Crystal record: PbZn2S2Se (P3m1)

PbZn2S2Se was derived from PbCd2S2Se (P3m1; itself made from CdS by substitution) by replacing Cd by Zn.

How was it computed?
We optimised the atoms and lattice with plane-wave PBE in VASP, keeping the symmetry. For comparison we relaxed it with the machine-learned potential PET-MAD-S 1.6.

Computing times, on virtual CPUs of a shared server
Method | k-points | One run
PBE (VASP) | 7×7×2 | 76 s on 1 CPU
PET-MAD-S 1.6 | n/a | under 1 s on 1 CPU
One run is the wall time to compute the 6-atom cell from scratch, at fixed geometry with those k-points, plus any analysis of its bands, orbitals and charges, which differs between methods.

A machine-learned potential finds that this structure, once disturbed, distorts and gains at least 56 meV per atom. Spin-orbit coupling is left out of the properties listed below, though the crystal holds Pb. The formation energy's elemental references include the S8 molecule. In PBE, the valence edge lies off the points of symmetry and was only roughly located, which at times puts the hole mass 10% or more off.

Where are the atoms?
The crystal is trigonal (P3m1). Its primitive cell in fractional coordinates:
a, b, c = 4.023, 4.023, 11.055 Å; α, β, γ = 90°, 90°, 120°
S 0.6667 0.3333 0.5375
S 0.3333 0.6667 0.9583
Se 0 0 0.2481
Zn 0 0 0.0169
Zn 0.6667 0.3333 0.3181
Pb 0.3333 0.6667 0.6712

Pb has 4 S at 2.75 to 3.17 Å.

What is known of its stability?
At 0 K, PET-MAD-S 1.6 finds a vibration that is very soft or unstable.

What does the calculation predict?
Method | Band gap (eV) | Formation energy (eV/atom) | Volume per atom (Å³) | Harmonic-mean hole mass (m_e)
PBE | 1.04 | −0.567 | 25.82 | 0.69
PET-MAD-S 1.6 | n/a | −0.734 | 24.95 | n/a

In PBE the gap is indirect; the valence edge is mainly S p and Se p.